Relaxed structures: IrPtNi4Al6

In IrPtNi4Al6, one Al atom in 18 (site 4 of 6) was replaced by Ge or Hg. All runs used one cell of 36 atoms, in which the atoms and the lattice relaxed.

IrPtNi4Al6 (P1), relaxed in r2SCAN:
36
Lattice="-6.5265 2.9121 -0.0324 6.5283 5.8282 0.0346 2.5705 -2.9149 -7.8791" pbc="T T T"
Ni -3.881 -0.003 -7.906
Ni 2.646 -0.002 -7.873
Ni 2.647 2.911 -7.872
Al -2.008 1.454 -7.122
Al 4.519 1.456 -7.089
Al 4.52 4.369 -7.089
Ni -0.022 -0.002 -6.583
Ni -0.021 2.911 -6.582
Ni 6.506 2.913 -6.549
Al 1.924 -1.458 -5.918
Al 1.925 1.456 -5.917
Al 1.926 4.369 -5.917
Ni 3.865 0 -5.224
Ni 3.866 2.914 -5.224
Ni 3.866 5.827 -5.223
Al -0.676 1.456 -4.683
Al -0.675 4.369 -4.682
Al 5.852 4.37 -4.649
Ni 1.229 0 -3.973
Ni 1.229 2.913 -3.973
Ni 1.23 5.827 -3.972
Al -3.358 1.455 -3.416
Al 3.169 1.457 -3.383
Al 3.17 4.37 -3.383
Ir -1.35 2.913 -2.665
Ir 5.177 2.914 -2.632
Ir 5.178 5.827 -2.631
Al 0.622 1.456 -1.995
Al 0.623 4.37 -1.994
Al 0.624 7.283 -1.993
Pt -3.902 2.912 -1.286
Pt 2.625 2.913 -1.253
Pt 2.625 5.827 -1.252
Al -1.838 1.456 -0.567
Al -1.838 4.37 -0.566
Al 4.69 4.371 -0.533

IrPtNi4Al6 (P1), relaxed in PBEsol:
36
Lattice="-6.5229 2.9068 -0.0331 6.5247 5.8177 0.0353 2.5682 -2.9097 -7.8754" pbc="T T T"
Ni -3.874 -0.003 -7.906
Ni 2.65 -0.002 -7.872
Ni 2.65 2.906 -7.871
Al -2.008 1.452 -7.118
Al 4.516 1.453 -7.084
Al 4.516 4.361 -7.083
Ni -0.023 -0.002 -6.581
Ni -0.022 2.906 -6.58
Ni 6.501 2.907 -6.546
Al 1.923 -1.455 -5.916
Al 1.924 1.453 -5.916
Al 1.925 4.361 -5.915
Ni 3.863 0 -5.219
Ni 3.863 2.908 -5.218
Ni 3.864 5.816 -5.217
Al -0.677 1.453 -4.682
Al -0.676 4.361 -4.681
Al 5.847 4.362 -4.647
Ni 1.223 0 -3.974
Ni 1.223 2.908 -3.973
Ni 1.224 5.816 -3.972
Al -3.361 1.453 -3.414
Al 3.162 1.454 -3.38
Al 3.163 4.362 -3.379
Ir -1.353 2.907 -2.665
Ir 5.17 2.909 -2.631
Ir 5.171 5.817 -2.63
Al 0.623 1.454 -1.995
Al 0.623 4.362 -1.995
Al 0.624 7.27 -1.994
Pt -3.896 2.907 -1.282
Pt 2.627 2.908 -1.249
Pt 2.628 5.816 -1.248
Al -1.834 1.454 -0.566
Al -1.833 4.362 -0.566
Al 4.69 4.363 -0.532

IrPtNi4Al6 (P1), relaxed in HSE06:
36
Lattice="-6.5307 2.895 -0.0407 6.5343 5.7983 0.0481 2.5597 -2.9034 -7.9041" pbc="T T T"
Al -2.029 1.442 -7.146
Al 4.503 1.445 -7.103
Al 4.504 4.343 -7.1
Ni -0.044 -0.007 -6.619
Ni -0.043 2.891 -6.616
Ni 6.489 2.894 -6.573
Al 1.915 -1.453 -5.937
Al 1.917 1.445 -5.935
Al 1.918 4.342 -5.932
Ni -2.662 2.893 -5.263
Ni 3.87 2.896 -5.22
Ni 3.872 5.793 -5.218
Al -0.679 1.445 -4.695
Al -0.677 4.343 -4.693
Al 5.855 4.346 -4.649
Ni 1.225 -0.002 -3.964
Ni 1.226 2.896 -3.961
Ni 1.228 5.793 -3.959
Al -3.355 1.445 -3.434
Al 3.177 1.448 -3.391
Al 3.178 4.345 -3.389
Ir -1.356 2.895 -2.671
Ir 5.175 2.898 -2.627
Ir 5.177 5.796 -2.625
Al 0.614 1.447 -2.001
Al 0.615 4.345 -1.998
Al 0.616 7.243 -1.996
Pt -3.905 2.895 -1.3
Pt 2.627 2.898 -1.257
Pt 2.628 5.796 -1.255
Al -1.839 1.448 -0.573
Al -1.837 4.345 -0.57
Al 4.695 4.348 -0.527
Ni -6.453 2.894 -0.057
Ni 0.079 2.897 -0.014
Ni 0.08 5.795 -0.011

Ge substituting for Al (site 4 of 6) in IrPtNi4Al6 (P1), 1 in 18, relaxed in r2SCAN:
36
Lattice="-6.5349 2.9201 -0.0315 6.536 5.8428 0.0334 2.575 -2.9224 -7.868" pbc="T T T"
Ni 2.647 2.918 -7.859
Al -2.011 1.457 -7.113
Al 4.524 1.459 -7.083
Al 4.487 4.383 -7.076
Ni -0.028 -0.027 -6.6
Ni -0.032 2.916 -6.562
Ni 6.502 2.95 -6.571
Al 1.951 -1.461 -5.874
Al 1.929 1.456 -5.91
Al 1.919 4.384 -5.905
Ni -2.64 2.92 -5.246
Ni 3.879 2.92 -5.22
Ni 3.88 5.842 -5.207
Al -0.671 1.452 -4.677
Al -0.672 4.384 -4.675
Al 5.858 4.386 -4.639
Ni 1.229 -0.002 -3.974
Ni 1.227 2.92 -3.974
Ni 1.226 5.844 -3.962
Al -3.371 1.461 -3.422
Al 3.177 1.461 -3.387
Al 3.17 4.379 -3.382
Ir -1.361 2.91 -2.639
Ir 5.182 2.921 -2.63
Ir 5.174 5.852 -2.607
Al 0.654 1.457 -2.021
Al 0.627 4.385 -1.996
Al 0.62 7.301 -1.994
Pt -3.914 2.916 -1.287
Pt 2.629 2.921 -1.256
Pt 2.619 5.844 -1.258
Al -1.845 4.406 -0.562
Ge -1.775 1.463 -0.503
Al 4.687 4.355 -0.528
Ni -6.47 2.916 -0.041
Ni 0.077 2.925 -0.012

Ge substituting for Al (site 4 of 6) in IrPtNi4Al6 (P1), 1 in 18, relaxed in PBEsol:
36
Lattice="-6.5291 2.9155 -0.033 6.5303 5.8337 0.0347 2.571 -2.9176 -7.8636" pbc="T T T"
Ni 2.65 2.913 -7.859
Al -2.011 1.455 -7.108
Al 4.518 1.455 -7.076
Al 4.483 4.377 -7.07
Ni -0.029 -0.026 -6.594
Ni -0.033 2.911 -6.559
Ni 6.495 2.944 -6.564
Al 1.948 -1.459 -5.873
Al 1.928 1.454 -5.909
Al 1.917 4.378 -5.904
Ni -2.64 2.915 -5.241
Ni 3.872 2.916 -5.214
Ni 3.875 5.834 -5.2
Al -0.673 1.45 -4.675
Al -0.674 4.377 -4.674
Al 5.849 4.379 -4.636
Ni 1.222 -0.002 -3.979
Ni 1.222 2.915 -3.977
Ni 1.219 5.836 -3.965
Al -3.373 1.459 -3.416
Al 3.169 1.458 -3.383
Al 3.162 4.372 -3.377
Ir -1.362 2.906 -2.639
Ir 5.174 2.916 -2.628
Ir 5.166 5.843 -2.605
Al 0.655 1.455 -2.023
Al 0.627 4.378 -1.997
Al 0.621 7.29 -1.996
Pt -3.905 2.913 -1.281
Pt 2.631 2.916 -1.251
Pt 2.621 5.834 -1.251
Al -1.84 4.398 -0.561
Ge -1.777 1.46 -0.507
Al 4.686 4.35 -0.526
Ni -6.459 2.915 -0.047
Ni 0.082 2.917 -0.016

Ge substituting for Al (site 4 of 6) in IrPtNi4Al6 (P1), 1 in 18, relaxed in HSE06:
36
Lattice="-6.5438 2.9064 -0.028 6.5476 5.8216 0.0324 2.5812 -2.9122 -7.8767" pbc="T T T"
Al -2.021 1.449 -7.12
Al 4.52 1.45 -7.092
Al 4.487 4.367 -7.087
Ni -0.047 -0.034 -6.624
Ni -0.05 2.903 -6.579
Ni 6.494 2.94 -6.597
Al 1.951 -1.458 -5.879
Al 1.933 1.453 -5.911
Al 1.924 4.362 -5.906
Ni -2.629 2.905 -5.238
Ni 3.911 2.912 -5.217
Ni 3.91 5.82 -5.203
Al -0.66 1.446 -4.676
Al -0.664 4.365 -4.672
Al 5.878 4.369 -4.636
Ni 1.24 -0.006 -3.945
Ni 1.232 2.912 -3.949
Ni 1.235 5.821 -3.936
Al -3.36 1.451 -3.428
Al 3.196 1.46 -3.399
Al 3.191 4.359 -3.391
Ir -1.365 2.897 -2.633
Ir 5.19 2.91 -2.624
Ir 5.184 5.831 -2.604
Al 0.65 1.453 -2.018
Al 0.624 4.366 -1.993
Al 0.618 7.269 -1.99
Pt -3.917 2.903 -1.303
Pt 2.639 2.908 -1.266
Pt 2.63 5.82 -1.273
Al -1.845 4.387 -0.557
Ge -1.782 1.457 -0.506
Al 4.696 4.34 -0.528
Ni -6.481 2.902 -0.059
Ni 0.076 2.911 -0.029
Ni 0.077 5.819 -0.013

Hg substituting for Al (site 4 of 6) in IrPtNi4Al6 (P1), 1 in 18, relaxed in r2SCAN:
36
Lattice="-6.5506 2.9209 -0.0628 6.55 5.8408 0.0646 2.5444 -2.9224 -7.956" pbc="T T T"
Ni 2.74 0.151 -7.861
Ni 2.751 5.674 -7.848
Al -2.042 1.464 -7.234
Al 4.563 1.496 -7.163
Al 4.593 4.338 -7.162
Ni -0.029 2.923 -6.672
Ni -0.07 0.153 -6.552
Ni 6.509 2.769 -6.435
Al 1.917 1.494 -5.968
Al 1.934 4.343 -5.958
Al 1.928 -1.469 -5.929
Ni 3.821 0.021 -5.297
Ni 3.896 2.917 -5.275
Ni 3.878 5.818 -5.312
Al -0.721 1.496 -4.739
Al -0.714 4.348 -4.704
Al 5.867 4.377 -4.674
Ni 1.203 0.028 -4.024
Ni 1.213 2.914 -4
Ni 1.202 5.817 -4.009
Al -3.407 1.462 -3.509
Al 3.148 1.478 -3.42
Al 3.158 4.359 -3.437
Ir -1.415 2.929 -2.775
Ir 5.141 5.828 -2.737
Ir 5.154 2.92 -2.641
Al 0.568 1.466 -2.01
Al 0.568 4.359 -2.019
Al 0.557 7.319 -2.034
Pt -4.01 2.94 -1.412
Pt 2.527 5.825 -1.392
Pt 2.613 2.924 -1.263
Al -1.862 4.381 -0.601
Al 4.691 4.394 -0.538
Hg -1.782 1.442 -0.419
Ni 0.077 5.846 -0.003

Hg substituting for Al (site 4 of 6) in IrPtNi4Al6 (P1), 1 in 18, relaxed in PBEsol:
36
Lattice="-6.548 2.9108 -0.0673 6.5472 5.8197 0.0687 2.538 -2.9117 -7.9561" pbc="T T T"
Ni 2.739 0.146 -7.853
Ni 2.754 5.658 -7.841
Al -2.038 1.458 -7.237
Al 4.563 1.494 -7.164
Al 4.602 4.321 -7.164
Ni -0.029 2.914 -6.678
Ni -0.065 0.15 -6.551
Ni 6.512 2.761 -6.427
Al 1.916 1.492 -5.966
Al 1.934 4.326 -5.955
Al 1.922 -1.464 -5.936
Ni 3.818 0.023 -5.298
Ni 3.9 2.908 -5.276
Ni 3.879 5.794 -5.314
Al -0.726 1.492 -4.742
Al -0.718 4.332 -4.704
Al 5.863 4.361 -4.67
Ni 1.192 0.033 -4.022
Ni 1.198 2.902 -3.995
Ni 1.191 5.794 -4.006
Al -3.417 1.458 -3.519
Al 3.136 1.475 -3.421
Al 3.147 4.342 -3.439
Ir -1.429 2.917 -2.778
Ir 5.125 5.81 -2.738
Ir 5.141 2.909 -2.636
Al 0.557 1.46 -2
Al 0.561 4.342 -2.017
Al 0.549 7.295 -2.035
Pt -4.009 2.928 -1.418
Pt 2.525 5.807 -1.397
Pt 2.612 2.914 -1.26
Al -1.86 4.358 -0.601
Al 4.69 4.387 -0.534
Hg -1.784 1.435 -0.43
Ni 0.082 5.826 -0.004

Hg substituting for Al (site 4 of 6) in IrPtNi4Al6 (P1), 1 in 18, relaxed in HSE06:
36
Lattice="-6.5682 2.9055 -0.0611 6.5661 5.8065 0.0654 2.5527 -2.9085 -7.9737" pbc="T T T"
Ni 2.771 0.148 -7.862
Ni 2.779 5.64 -7.855
Al -2.035 1.449 -7.251
Al 4.58 1.489 -7.18
Al 4.611 4.313 -7.181
Ni -0.021 2.904 -6.708
Ni -0.066 0.152 -6.552
Ni 6.521 2.753 -6.431
Al 1.925 1.479 -5.981
Al 1.938 4.324 -5.973
Al 1.932 -1.464 -5.948
Ni 3.838 0.014 -5.304
Ni 3.92 2.901 -5.283
Ni 3.904 5.785 -5.321
Al -0.711 1.484 -4.748
Al -0.71 4.327 -4.708
Al 5.882 4.349 -4.673
Ni 1.203 0.02 -4.005
Ni 1.213 2.898 -3.988
Ni 1.198 5.787 -3.99
Al -3.411 1.451 -3.524
Al 3.169 4.331 -3.451
Al 3.161 1.473 -3.436
Ir -1.428 2.909 -2.795
Ir 5.139 5.796 -2.747
Ir 5.157 2.901 -2.638
Al 0.55 1.458 -2.006
Al 0.553 4.327 -2.014
Al 0.537 7.28 -2.026
Pt -4.029 2.923 -1.449
Pt 2.524 5.792 -1.412
Pt 2.62 2.905 -1.273
Al -1.869 4.34 -0.604
Al 4.7 4.38 -0.541
Hg -1.795 1.438 -0.428
Ni 0.071 5.81 -0.02
